Crystal record: Rb2I2Br3Cl (R3m)

This crystal was modelled from CsIBr2 (R-3m) by replacing Cs by Rb, then replacing 25% of the Br by Cl in an ordered pattern.

Method
Structure relaxed by r2SCAN in our DFT code. Also run on that structure: the hybrid HSE06 (our DFT code). Relaxed separately: PBEsol (our DFT code).

Computing times, on virtual CPUs of a shared AMD EPYC server
Method | k-points | One run
r2SCAN (our DFT code) | 5×5×5 | 79 s on 1 CPU
PBEsol (our DFT code) | 5×5×5 | 36 s on 1 CPU
HSE06 (our DFT code) | 3×3×3 | 63 s on 1 CPU
HISS (our DFT code) | 3×3×3 | 64 s on 1 CPU
RPA@r2SCAN (VASP) | n/a | not given
One run is the wall time to compute the 8-atom cell from scratch, at fixed geometry with those k-points, plus any analysis of its bands, orbitals and charges, which differs between methods. The RPA's time for a cell covers about twenty starts of its program, on the primitive cell and several k-meshes, which count as one run.

Spin-orbit coupling is left out of the properties listed below, though the crystal holds I. The formation energy's elemental references include the Br2 molecule and the I2 molecule.

Properties
Property | r2SCAN | HSE06 | PBEsol
Band gap (eV) | 2.07 | 2.79 | 1.73
Formation energy (eV/atom) | −1.230 | n/a | −1.134
Volume per atom (Å³) | 37.21 | n/a | 35.59
Bulk modulus (GPa) | n/a | n/a | 10
Harmonic-mean electron mass (m_e) | 1.304 | n/a | 0.941
Harmonic-mean hole mass (m_e) | 1.36 | n/a | 1.25

In r2SCAN the gap is indirect; the valence edge is mainly I p and Br p; the conduction edge is mainly I p and Br p.

Stability
At 0 K, r2SCAN finds no imaginary vibration at the zone centre, though PBEsol finds a vibration that is very soft or unstable. The RPA's numerical error is about 5 meV per atom in a crystal with a clear gap and 15 in one without, or at times three times that, so it doesn't resolve smaller differences. In RPA@r2SCAN (VASP), at the r2SCAN geometry, this crystal's formation energy from the elements is −1.223 eV/atom, and its energy of mixing from RbIBr2 and RbICl2 in the R-3m structure is 2.9 meV/atom.

Structure
The crystal is trigonal (R3m). Its primitive cell in POSCAR format:
Rb2I2Br3Cl
1.0
-6.3498 0 0
-3.1749 -5.4991 0
3.1749 -1.833 8.5241
Cl Br I Rb
1 3 2 2
Direct
0.2921 0.8539 0.4382
0.2874 0.3563 0.9311
0.7054 0.6473 0.0582
0.7115 0.1442 0.5673
0.4943 0.7528 0.7415
0.4999 0.25 0.2499
0.0096 0.9952 0.0144
0.9996 0.5002 0.4994